Monoclinic TiRuO4 from first principles

This crystal was built from TiVO4 (C2/m) by replacing V by W, then replacing W by Ru.

Structure relaxed by r2SCAN in the program VASP. Relaxed separately: PBEsol (Quantum ESPRESSO) and the machine-learned potential SevenNet-0.

Computing times, on virtual CPUs of a shared Intel Xeon server
Method | k-points | One run
r2SCAN (VASP) | 9×9×5 | not given
r2SCAN (GPAW) | 9×9×5 | 47 min on 8 CPUs
PBEsol (Quantum ESPRESSO) | 9×9×5 | not given
HSE06 (VASP) | 5×5×3 | not given
SevenNet-0 | n/a | under 1 s on 1 CPU
PBEsol+DMFT (w2dynamics) | 10×6×10 | not given
One run is the wall time to compute the 12-atom cell from scratch, at fixed geometry with those k-points, plus any analysis of its bands, orbitals and charges, which differs between methods. DMFT's k-points and times are for primitive cells, which can have fewer atoms, and one run covers its bands and all the iterations of its loop.

r2SCAN tends to overstate a metal's moments. r2SCAN often misses the gap of magnetic compounds like this one. The density of states is a broadened average over interpolated bands, and can be 20% or more from the value at the Fermi level itself. The spins were started parallel, and another order may lie lower.

Formation energy (eV/atom): r2SCAN gives −2.142, PBEsol gives −1.955
Spin moment per atom (μB): r2SCAN gives 0.33, PBEsol gives 0.33
Volume per atom (Å³): r2SCAN gives 12.36, PBEsol gives 12.14, SevenNet-0 gives 12.59
Bulk modulus (GPa): SevenNet-0 gives 157
Density of states within 0.4 eV of E_F (states/eV per atom): r2SCAN gives 0.25, PBEsol gives 0.50

It has no band gap in r2SCAN, and the states at the Fermi level are mainly Ru d. Local-orbital LDA in the program SIESTA disagrees on the density of states within 0.4 eV of E_F, giving 0.63 states/eV per atom. Dynamical mean-field theory (PBEsol+DMFT in w2dynamics; U = 4.8 eV and J = 0.62 eV on Ru d; a static U of 8 eV on O p) describes the paramagnet at 600 K. Such results depend on U and J, and some true Mott insulators stay metals. The paramagnet is a bad metal, in which d electrons of Ru scatter too strongly to form quasiparticles, so it has no mass enhancement. It has unscreened d moments of up to 1.5 μB.

At 0 K, SevenNet-0 finds no imaginary vibration at the zone centre.

The crystal is monoclinic (C2/m). Its primitive cell in extended XYZ format, in Å:
12
Lattice="6.1983 -1.9386 -0.0329 6.1983 1.9386 -0.0329 -1.9243 0 6.1833" pbc="T T T"
O -0.985 0 5.353
O 11.457 0 0.764
O 0.775 0 3.128
O 9.698 0 2.989
O 2.956 0 0.865
O 7.516 0 5.253
O 2.972 0 4.919
O 7.501 0 1.199
Ti 0.813 0 1.289
Ti 9.659 0 4.828
Ru 0.98 0 4.943
Ru 9.492 0 1.175